Relaxed structures: Nb2O5

In Nb2O5, a fraction x of the Nb atoms was replaced by V. Every composition used one cell of 14 atoms with 4 of these sites, and the atoms and the lattice relaxed.

Nb2O5 (C2/c), relaxed in r2SCAN (VASP):
{"group": "C2/c", "cell": {"a": 12.798, "b": 4.89, "c": 5.576, "beta": 104.55}, "sites": [["Nb", "8f", 0.1402, 0.2422, 0.2513], ["O", "4e", 0, 0.1055, 0.25], ["O", "8f", 0.1099, 0.4454, 0.9731], ["O", "8f", 0.2055, 0.0701, 0.628]]}

Nb3VO10 (P1), relaxed in r2SCAN (VASP):
14
Lattice="6.2863 -2.3908 0.0361 6.3059 2.4419 0.0317 -1.3995 -0.0104 5.3364" pbc="T T T"
O 4.885 -0.287 0.201
O 2.383 0.361 0.672
Nb 4.158 1.237 1.32
Nb 7.723 1.292 1.334
O 5.915 1.941 1.338
O 9.45 0.396 2.067
O 6.99 -0.268 2.655
O 4.152 0.277 2.858
O 1.644 -0.244 3.407
O 5.347 -1.857 4.048
Nb 3.553 -1.275 4.019
V 7.059 -1.205 4.012
O 8.757 -0.336 4.674
O 6.332 0.251 5.225

Nb3VO10 (P1), relaxed in PBEsol (Quantum ESPRESSO):
14
Lattice="6.2754 -2.3822 0.0449 6.2994 2.4448 0.0413 -1.3897 -0.0107 5.3165" pbc="T T T"
O 4.877 -0.274 0.197
O 2.382 0.364 0.673
Nb 4.155 1.243 1.307
O 5.911 1.949 1.345
Nb 7.717 1.302 1.356
O 9.437 0.406 2.075
O 6.989 -0.25 2.67
O 4.147 0.271 2.842
O 1.654 -0.247 3.399
O 5.346 -1.843 4.039
Nb 3.542 -1.274 3.998
V 7.047 -1.199 4.016
O 8.751 -0.329 4.671
O 6.338 0.246 5.231

NbVO5 (P-1), relaxed in r2SCAN (VASP):
{"group": "P-1", "cell": {"a": 4.767, "b": 5.443, "c": 6.563, "alpha": 102.86, "beta": 109.84, "gamma": 91.2}, "sites": [["Nb", "2i", 0.0884, 0.2542, 0.7202], ["O", "2i", 0.1198, 0.2525, 0.0208], ["O", "2i", 0.1435, 0.1326, 0.4105], ["O", "2i", 0.2855, 0.6304, 0.4115], ["O", "2i", 0.3376, 0.534, 0.7811], ["O", "2i", 0.4542, 0.0135, 0.7807], ["V", "2i", 0.3936, 0.2481, 0.283]]}

NbVO5 (P-1), relaxed in PBEsol (Quantum ESPRESSO):
{"group": "P-1", "cell": {"a": 4.762, "b": 5.419, "c": 6.555, "alpha": 102.76, "beta": 109.77, "gamma": 91.19}, "sites": [["Nb", "2i", 0.0865, 0.2514, 0.7189], ["O", "2i", 0.1207, 0.252, 0.0208], ["O", "2i", 0.1435, 0.1327, 0.411], ["O", "2i", 0.2863, 0.6302, 0.4117], ["O", "2i", 0.3387, 0.5315, 0.7799], ["O", "2i", 0.4506, 0.0112, 0.7792], ["V", "2i", 0.3936, 0.2497, 0.2827]]}

NbV3O10 (P1), relaxed in r2SCAN (VASP):
14
Lattice="6.1208 -2.4189 0.0446 6.0758 2.3017 0.0667 -1.3366 0.0372 5.2116" pbc="T T T"
O 4.743 -0.321 0.104
O 2.345 0.315 0.74
V 7.363 1.145 1.397
V 3.951 1.199 1.393
O 5.777 1.778 1.359
O 9.301 0.19 2.004
O 6.844 -0.284 2.496
O 4.082 0.254 2.729
O 1.714 -0.391 3.269
O 5.032 -1.861 3.952
Nb 6.822 -1.312 3.997
V 3.347 -1.213 3.982
O 8.581 -0.356 4.637
O 6.116 0.296 5.202

NbV3O10 (P1), relaxed in PBEsol (Quantum ESPRESSO):
14
Lattice="6.1098 -2.4164 0.0523 6.0649 2.2993 0.0743 -1.3275 0.0372 5.1968" pbc="T T T"
O 4.729 -0.311 0.099
O 2.342 0.315 0.741
V 7.354 1.146 1.406
V 3.947 1.201 1.389
O 5.766 1.767 1.361
O 9.284 0.19 2.009
O 6.84 -0.273 2.511
O 4.071 0.247 2.717
O 1.719 -0.392 3.26
O 5.027 -1.853 3.946
Nb 6.82 -1.312 4.008
V 3.345 -1.211 3.971
O 8.569 -0.355 4.637
O 6.116 0.282 5.208
